Relaxed structures: MgZnO2

In MgZnO2, one Zn atom in 12 (site 2 of 2) was replaced by Al or In. All runs used one cell of 48 atoms, in which the atoms and the lattice relaxed.

MgZnO2 (C222), relaxed in r2SCAN+D3(BJ)-ATM:
{"group": "C222", "cell": {"a": 4.514, "b": 13.71, "c": 4.543}, "sites": [["Mg", "2c", 0, 0.5, 0.5], ["Mg", "4g", 0, 0.3333, 0], ["O", "4k", 0.25, 0.25, 0.2472], ["O", "8l", 0.2469, 0.4167, 0.7502], ["Zn", "2a", 0, 0, 0], ["Zn", "4h", 0, 0.1666, 0.5]]}

Al substituting for Zn (site 2 of 2) in MgZnO2 (C222), 1 in 12, relaxed in r2SCAN:
48
Lattice="2.2654 -6.8703 4.5557 2.2654 6.8703 4.5557 -9.0619 0 0.0002" pbc="T T T"
Zn -0.019 -0.007 0.006
O -3.401 -1.162 1.145
O -7.9 -1.128 1.125
O -1.141 1.145 1.141
O -5.694 1.15 1.112
Zn -4.523 2.292 2.247
Zn -4.533 -2.275 2.303
Zn 0.002 -2.275 2.253
Mg -6.796 0.022 2.278
Mg -2.266 -0.007 2.278
Zn -0.008 2.292 2.309
O 1.251 -3.544 3.333
O -3.413 -3.436 3.428
O -1.13 -1.162 3.411
O -5.693 -1.128 3.431
O -3.39 1.145 3.415
O 1.163 1.15 3.443
O -5.647 3.423 3.431
O -1.159 3.44 3.457
Mg 0.012 -4.591 4.549
Zn -4.513 -0.007 4.55
Mg -4.544 -4.572 4.551
Mg -6.794 -2.296 4.557
Mg -2.266 -2.294 4.552
Zn -0.007 0.007 4.561
Mg -6.783 2.298 4.561
Mg -2.277 2.28 4.563
Mg -4.534 4.574 4.554
Mg 0 4.576 4.559
O -5.681 -3.447 5.681
O -1.107 -3.43 5.654
O -3.389 -1.146 5.697
O 1.162 -1.143 5.683
O -1.162 1.146 5.705
O 1.147 3.435 5.684
O -5.581 1.255 5.811
O -3.517 3.326 5.778
Zn -4.531 -2.311 6.834
Zn 0 -2.28 6.834
Mg -2.271 -0.006 6.833
Mg 2.27 -0.006 6.834
Al -4.531 2.289 6.834
Zn 0 2.291 6.834
O -3.481 1.255 7.856
O -1.162 -1.143 7.985
O 3.389 -1.146 7.97
O 1.162 1.146 7.963
Zn 0.007 0.007 9.106

Al substituting for Zn (site 2 of 2) in MgZnO2 (C222), 1 in 12, relaxed in PBEsol:
48
Lattice="2.2636 -6.8832 4.5589 2.2636 6.8832 4.5589 -9.0543 0 0" pbc="T T T"
Zn -0.019 -0.005 0.004
O -3.405 -1.166 1.146
O -7.899 -1.13 1.123
O -1.134 1.147 1.141
O -5.681 1.151 1.114
Zn -4.531 -2.28 2.306
Zn 0.003 -2.28 2.253
Mg -6.791 0.021 2.279
Mg -2.264 -0.009 2.279
Zn -4.519 2.295 2.25
Zn -0.008 2.295 2.309
O 1.244 -3.546 3.334
O -3.409 -3.443 3.423
O -1.122 -1.166 3.413
O -5.683 -1.13 3.436
O -3.393 1.147 3.418
O 1.154 1.151 3.445
O -5.643 3.43 3.425
O -1.156 3.447 3.45
Zn -2.255 -6.878 4.555
Mg -4.538 -4.581 4.556
Mg 0.009 -4.598 4.554
Mg -2.265 -2.298 4.556
Mg 2.266 -2.301 4.562
Zn -4.509 -0.005 4.555
Zn -0.008 0.005 4.563
Mg -6.78 2.303 4.561
Mg -2.272 2.285 4.564
Mg -4.529 4.583 4.556
Mg 0.001 4.585 4.562
O -5.675 -3.453 5.692
O -1.108 -3.436 5.668
O -3.392 -1.147 5.701
O 1.153 -1.145 5.686
O -1.154 1.149 5.707
O 1.146 3.441 5.695
O -5.577 1.254 5.809
O -3.508 3.337 5.784
Zn -4.527 -2.313 6.838
Zn 0 -2.284 6.838
Mg -2.266 -0.006 6.838
Mg 2.266 -0.006 6.839
Al -4.527 2.293 6.838
Zn 0 2.294 6.838
O -3.477 1.254 7.867
O -1.153 -1.145 7.991
O 3.392 -1.147 7.976
O 1.154 1.149 7.97

Al substituting for Zn (site 2 of 2) in MgZnO2 (C222), 1 in 12, relaxed in r2SCAN+D3(BJ)-ATM:
48
Lattice="2.259 -6.8537 4.5439 2.259 6.8537 4.5439 -9.0362 0 0.0002" pbc="T T T"
Zn -0.017 -0.006 0.006
O -3.391 -1.159 1.142
O -7.877 -1.126 1.123
O -5.678 1.147 1.11
O -1.138 1.142 1.138
Zn 0.003 -2.27 2.249
Zn -4.51 2.286 2.241
Zn -4.521 -2.27 2.295
Mg -6.777 0.022 2.272
Mg -2.259 -0.007 2.272
Zn -0.008 2.286 2.304
O 1.247 -3.535 3.325
O -3.404 -3.427 3.42
O -1.127 -1.159 3.402
O -5.678 -1.126 3.422
O -3.381 1.142 3.406
O 1.16 1.147 3.435
O -5.63 3.414 3.423
O -1.156 3.433 3.449
Mg -4.532 -4.562 4.539
Mg 0.012 -4.579 4.537
Mg -6.775 -2.291 4.545
Mg -2.26 -2.288 4.541
Zn -4.501 -0.006 4.538
Zn -0.008 0.007 4.55
Mg -6.764 2.292 4.549
Mg -4.52 4.563 4.543
Mg 0.001 4.566 4.547
Mg -2.271 2.275 4.551
O -1.103 -3.421 5.639
O -5.665 -3.439 5.665
O -3.38 -1.143 5.683
O 1.159 -1.14 5.668
O -1.16 1.144 5.691
O 1.144 3.426 5.669
O -5.566 1.251 5.795
O -3.506 3.319 5.763
Zn -4.518 -2.307 6.816
Zn 0 -2.274 6.816
Mg -2.265 -0.006 6.816
Mg 2.264 -0.006 6.816
Al -4.518 2.283 6.816
Zn 0 2.286 6.816
O -3.47 1.251 7.837
O 3.379 -1.143 7.949
O 1.16 1.144 7.941
O -1.159 -1.14 7.964
Zn 0.008 0.007 9.082

In substituting for Zn (site 2 of 2) in MgZnO2 (C222), 1 in 12, relaxed in r2SCAN:
48
Lattice="2.2783 -6.9098 4.5846 2.2783 6.9098 4.5846 -9.1133 0 0" pbc="T T T"
Zn -4.552 0 0.011
Zn -0.015 -0.037 0.037
O -3.382 -1.143 1.14
O -1.158 1.153 1.137
O -7.958 -1.176 1.153
O -5.692 1.134 1.175
Zn -4.506 -2.274 2.3
Zn -0.051 -2.274 2.285
Mg -6.835 -0.019 2.292
Mg -2.278 0.009 2.292
Zn -4.567 2.301 2.322
Zn 0.011 2.301 2.262
O -5.712 -1.176 3.431
O -1.174 -1.143 3.445
O 1.136 1.134 3.41
O -3.399 1.153 3.448
O -1.109 3.46 3.424
O -3.412 -3.454 3.459
O 1.079 -3.408 3.521
O -5.711 3.459 3.462
Zn -4.541 -0.037 4.548
Mg -2.226 2.301 4.536
Mg 2.224 2.306 4.539
Mg -4.561 4.636 4.543
Mg -4.502 -4.604 4.63
Mg -0.053 -4.609 4.634
Mg -2.281 -2.299 4.595
Mg 2.283 -2.274 4.626
Zn -0.005 0 4.574
Mg 0.002 4.611 4.574
O -3.357 3.502 5.648
O -5.681 -3.451 5.707
O -1.17 -3.449 5.746
O -3.4 -1.139 5.738
O 1.127 -1.149 5.733
O -5.782 1.099 5.674
O -1.147 1.163 5.722
O 1.134 3.456 5.711
Zn -4.557 -2.29 6.877
Zn 0 -2.315 6.877
Mg -2.224 -0.022 6.861
Mg 2.224 -0.022 6.892
In -4.557 2.301 6.877
Zn 0 2.308 6.877
O -1.127 -1.149 8.021
O 3.4 -1.139 8.016
O 1.147 1.163 8.031
O -3.331 1.099 8.08

In substituting for Zn (site 2 of 2) in MgZnO2 (C222), 1 in 12, relaxed in PBEsol:
48
Lattice="2.2753 -6.9259 4.5866 2.2753 6.9259 4.5866 -9.101 0 0" pbc="T T T"
Zn -4.545 0 0.011
Zn -0.017 -0.037 0.037
O -3.384 -1.147 1.14
O -1.151 1.156 1.135
O -7.953 -1.178 1.152
O -5.678 1.136 1.175
Zn -4.5 -2.277 2.303
Zn -0.051 -2.277 2.284
Mg -6.826 -0.019 2.293
Mg -2.275 0.009 2.293
Zn -4.561 2.306 2.323
Zn 0.011 2.306 2.264
O -5.699 -1.178 3.434
O -1.167 -1.147 3.447
O 1.128 1.136 3.412
O -1.106 3.47 3.418
O -3.409 -3.463 3.452
O 1.078 -3.416 3.514
O -3.4 1.156 3.451
O -5.703 3.467 3.456
Zn -4.534 -0.037 4.55
Mg -2.222 2.307 4.537
Mg 2.22 2.311 4.54
Mg -4.556 4.646 4.545
Mg -4.495 -4.614 4.633
Mg -0.053 -4.618 4.636
Mg -2.279 -2.305 4.596
Mg 2.281 -2.28 4.629
Zn -0.006 0 4.575
Mg 0.003 4.621 4.577
O -5.673 -3.459 5.717
O 1.119 -1.151 5.733
O -3.401 -1.141 5.74
O -5.769 1.101 5.676
O -1.139 1.167 5.724
O -3.353 3.51 5.659
O 1.134 3.463 5.721
O -1.169 -3.456 5.755
Zn -4.55 -2.295 6.88
Zn 0 -2.318 6.88
Mg -2.219 -0.023 6.864
Mg 2.219 -0.023 6.896
In -4.55 2.304 6.88
Zn 0 2.314 6.88
O -1.119 -1.151 8.027
O 3.401 -1.141 8.02
O 1.139 1.167 8.036
O -3.332 1.101 8.084

In substituting for Zn (site 2 of 2) in MgZnO2 (C222), 1 in 12, relaxed in r2SCAN+D3(BJ)-ATM:
48
Lattice="2.2719 -6.8932 4.5729 2.2719 6.8932 4.5729 -9.0876 0 0" pbc="T T T"
Zn -4.539 0 0.011
Zn -0.015 -0.037 0.037
O -3.372 -1.14 1.137
O -1.155 1.15 1.134
O -7.935 -1.174 1.151
O -5.676 1.131 1.173
Zn -4.493 -2.269 2.294
Zn -0.051 -2.269 2.279
Mg -6.816 -0.019 2.286
Mg -2.272 0.009 2.286
Zn -4.555 2.296 2.317
Zn 0.011 2.296 2.256
O -5.697 -1.174 3.422
O -1.172 -1.14 3.436
O 1.132 1.131 3.4
O -3.388 1.15 3.439
O -1.104 3.452 3.415
O -3.403 -3.446 3.451
O 1.074 -3.399 3.514
O -5.695 3.451 3.454
Zn -4.529 -0.037 4.536
Mg -2.219 2.296 4.524
Mg 2.217 2.299 4.527
Mg -4.548 4.625 4.532
Mg -4.489 -4.594 4.619
Mg -0.053 -4.597 4.622
Mg -2.275 -2.293 4.584
Mg 2.276 -2.268 4.614
Zn -0.005 0 4.562
Mg 0.003 4.6 4.562
O -3.346 3.495 5.632
O -5.664 -3.442 5.691
O -1.168 -3.441 5.731
O -3.39 -1.136 5.724
O 1.123 -1.146 5.718
O -5.768 1.095 5.659
O -1.144 1.161 5.708
O 1.131 3.447 5.695
Mg -2.217 -0.022 6.844
Zn -4.544 -2.285 6.859
Zn 0 -2.309 6.859
Mg 2.217 -0.022 6.875
In -4.544 2.296 6.859
Zn 0 2.303 6.859
O -1.124 -1.146 8.001
O 3.39 -1.136 7.995
O 1.144 1.161 8.011
O -3.32 1.095 8.06
